Crystal record: Ca2Ni3P (R-3m)

Ca2Ni3P was modelled from Ca2Rh3P (R-3m) by replacing Rh by Ni.

Structure relaxed by PBEsol in the program VASP. Also run on that structure: the hybrid HSE06 (VASP). Relaxed separately: the machine-learned potential PET-OMat-S and MS0 (VASP).

Computing times, on virtual CPUs of a shared Intel Xeon server
Method | k-points | One run
PBEsol (VASP) | 9×9×9 | not given
r2SCAN (Quantum ESPRESSO) | 9×9×9 | 6.4 min on 8 CPUs
MS0 (VASP) | 9×9×9 | not given
HSE06 (VASP) | 8×8×8 | not given
PET-OMat-S | n/a | under 1 s on 1 CPU
PBEsol+DMFT (w2dynamics) | 10×10×10 | not given
One run is the wall time to compute the 6-atom cell from scratch, at fixed geometry with those k-points, plus any analysis of its bands, orbitals and charges, which differs between methods. HSE06 (VASP) takes its exact exchange from every second k-point along each axis. DMFT's k-points and times are for primitive cells, which can have fewer atoms, and one run covers its bands and all the iterations of its loop.

The properties listed below are for a state with no moment on Ni. The formation energy's elemental references include orthorhombic P. HSE06 tends to make a metal's bands too wide and its moments too large, so a GGA is often nearer to measurement. MS0 is the first meta-GGA “made simple”. The density of states is a broadened average over interpolated bands, and can be 20% or more from the value at the Fermi level itself.

The crystal is trigonal (R-3m). Its primitive cell in fractional coordinates:
a, b, c = 4.89, 4.89, 4.89 Å; α, β, γ = 62.87°, 62.87°, 62.87°
P 0 0 0
Ca 0.3753 0.3753 0.3753
Ca 0.6247 0.6247 0.6247
Ni 0 0 0.5
Ni 0.5 0 0
Ni 0 0.5 0

Property | Method and value
Formation energy (eV/atom) | PBEsol gives −0.461, PET-OMat-S gives −0.434
Volume per atom (Å³) | PBEsol gives 14.66, PET-OMat-S gives 15.22, MS0 gives 15.08
Bulk modulus (GPa) | PET-OMat-S gives 92
Density of states at E_F (states/eV per atom) | PBEsol gives 0.54, HSE06 gives 0.39, MS0 gives 0.54

It has no band gap in PBEsol, and the states at the Fermi level are mainly Ni d. It has none in HSE06 either. Dynamical mean-field theory (PBEsol+DMFT in w2dynamics; U = 8.5 eV and J = 0.93 eV on Ni d; a static U of 2 eV on P p) describes the paramagnet at 600 K. Such results depend on U and J, and some true Mott insulators stay metals. The paramagnet is a Fermi liquid. It has a mass enhancement of 1.2 and no large unscreened d moment.

At 0 K, PET-OMat-S finds no imaginary vibration in a supercell of 48 atoms.